Crystal record: CaPbHf2O6 (P4mm)

CaPbHf2O6 was built from CaPbTi2O6 (P4mm; itself made from PbTiO3 by substitution) by replacing Ti by Hf.

How was it computed?
Structure relaxed by PBEsol in the program VASP. Also run on that structure: r2SCAN (VASP).

Computing times, on virtual CPUs of a shared server
Method | k-points | One run
PBEsol (VASP) | 7×7×3 | 1.8 min on 1 CPU
r2SCAN (VASP) | 7×7×3 | 4.5 min on 1 CPU
One run is the wall time to compute the 10-atom cell from scratch, at fixed geometry with those k-points, plus any analysis of its bands, orbitals and charges, which differs between methods.

A machine-learned potential finds that this structure, once disturbed, distorts and gains at least 52 meV per atom. Spin-orbit coupling is left out of the properties listed below, though the crystal holds Pb.

Where are the atoms?
The crystal is tetragonal (P4mm). Its primitive cell in extended XYZ format, in Å:
10
Lattice="4.0637 0 0 0 -4.0637 0 0 0 -8.3577" pbc="T T T"
O 0 -2.032 -6.278
O 2.032 0 -6.278
O 2.032 -2.032 -4.068
O 0 -2.032 -2.193
O 2.032 0 -2.193
O 2.032 -2.032 -8.247
Ca 0 0 -3.526
Hf 2.032 -2.032 -6.029
Hf 2.032 -2.032 -1.883
Pb 0 0 -7.862

Ca has 4 O at 2.43 Å; Hf has 6 O at 1.96 to 2.22 Å; Pb has 8 O at 2.58 to 2.90 Å.

What does the calculation predict?
Property | PBEsol | r2SCAN
Band gap (eV) | 2.96 | 3.54
Formation energy (eV/atom) | −3.024 | n/a
Volume per atom (Å³) | 13.80 | n/a
Harmonic-mean electron mass (m_e) | 0.493 | n/a

In PBEsol the gap is indirect; the valence edge is mainly O p. The machine-learned potential SevenNet-l3i5 has no result, as it relaxes the parent to another structure.